Relaxed structures: NaMoTl2F6

In NaMoTl2F6, one Tl atom in 6 was replaced by In or Pb. All runs used one cell of 30 atoms, in which the atoms and the lattice relaxed.

NaMoTl2F6 (Fm-3m), spin-polarized, relaxed in r2SCAN:
{"group": "Fm-3m", "cell": {"a": 8.601}, "sites": [["F", "24e", 0, 0, 0.2611], ["Mo", "4b", 0, 0, 0.5], ["Na", "4a", 0, 0, 0], ["Tl", "8c", 0.25, 0.25, 0.25]]}

In substituting for Tl in NaMoTl2F6 (Fm-3m), 1 in 6, spin-polarized, relaxed in r2SCAN:
{"group": "I-4m2", "cell": {"a": 6.082, "c": 25.803}, "sites": [["F", "4e", 0, 0, 0.0871], ["F", "4e", 0, 0, 0.2464], ["F", "4e", 0, 0, 0.4203], ["F", "8g", 0.239, 0.239, 0.5], ["F", "16j", 0.2389, 0.239, 0.1667], ["In", "2c", 0, 0.5, 0.25], ["Mo", "2b", 0, 0, 0.5], ["Mo", "4e", 0, 0, 0.1667], ["Na", "2a", 0, 0, 0], ["Na", "4e", 0, 0, 0.3333], ["Tl", "2d", 0, 0.5, 0.75], ["Tl", "4f", 0, 0.5, 0.0834], ["Tl", "4f", 0, 0.5, 0.5833]]}

In substituting for Tl in NaMoTl2F6 (Fm-3m), 1 in 6, spin-polarized, relaxed in PBEsol:
{"group": "I-4m2", "cell": {"a": 6.067, "c": 25.741}, "sites": [["F", "4e", 0, 0, 0.0874], ["F", "4e", 0, 0, 0.2462], ["F", "4e", 0, 0, 0.4206], ["F", "8g", 0.2382, 0.2382, 0.5], ["F", "16j", 0.2379, 0.2385, 0.1668], ["In", "2c", 0, 0.5, 0.25], ["Mo", "2b", 0, 0, 0.5], ["Mo", "4e", 0, 0, 0.1668], ["Na", "2a", 0, 0, 0], ["Na", "4e", 0, 0, 0.3333], ["Tl", "2d", 0, 0.5, 0.75], ["Tl", "4f", 0, 0.5, 0.0835], ["Tl", "4f", 0, 0.5, 0.5832]]}

In substituting for Tl in NaMoTl2F6 (Fm-3m), 1 in 6, spin-polarized, relaxed in HSE06:
{"group": "I-4m2", "cell": {"a": 6.159, "c": 26.135}, "sites": [["F", "4e", 0, 0, 0.0882], ["F", "4e", 0, 0, 0.2454], ["F", "4e", 0, 0, 0.4214], ["F", "8g", 0.2357, 0.2357, 0.5], ["F", "16j", 0.2356, 0.2359, 0.1668], ["In", "2c", 0, 0.5, 0.25], ["Mo", "2b", 0, 0, 0.5], ["Mo", "4e", 0, 0, 0.1668], ["Na", "2a", 0, 0, 0], ["Na", "4e", 0, 0, 0.3333], ["Tl", "2d", 0, 0.5, 0.75], ["Tl", "4f", 0, 0.5, 0.0835], ["Tl", "4f", 0, 0.5, 0.5833]]}

Pb substituting for Tl in NaMoTl2F6 (Fm-3m), 1 in 6, spin-polarized, relaxed in r2SCAN:
30
Lattice="0 4.3008 -4.2809 0.0005 4.3007 4.2808 13.0322 -4.3001 0.0003" pbc="T T T"
Na 13.026 0.006 -4.271
F 8.672 0.006 -2.218
F 4.235 4.766 -2.249
Tl 2.157 2.158 -2.131
Tl 6.572 2.158 -2.128
Tl 10.795 2.156 -2.131
F 0.084 4.766 -2.01
F 12.92 -2.019 -0.358
F 4.425 2.032 -0.36
F 8.674 -2.239 0.01
F 2.27 0 0.027
Mo 4.327 0.005 0.012
F 6.389 0.005 0.003
Na 8.673 0.007 0.01
F 10.958 0.008 0.003
Mo 13.019 0.009 0.011
F 8.672 2.253 0.01
F 2.044 4.313 0.025
Na 4.321 4.308 0.012
F 6.61 4.308 0.01
Mo 8.673 4.308 0.01
F 10.737 4.306 0.011
F 12.924 2.034 0.385
F 4.421 6.581 0.386
F 0.079 3.85 2.031
Pb 2.157 2.157 2.138
F 8.674 0.007 2.239
Tl 6.553 2.159 2.152
Tl 10.777 2.158 2.151
F 4.231 3.847 2.272
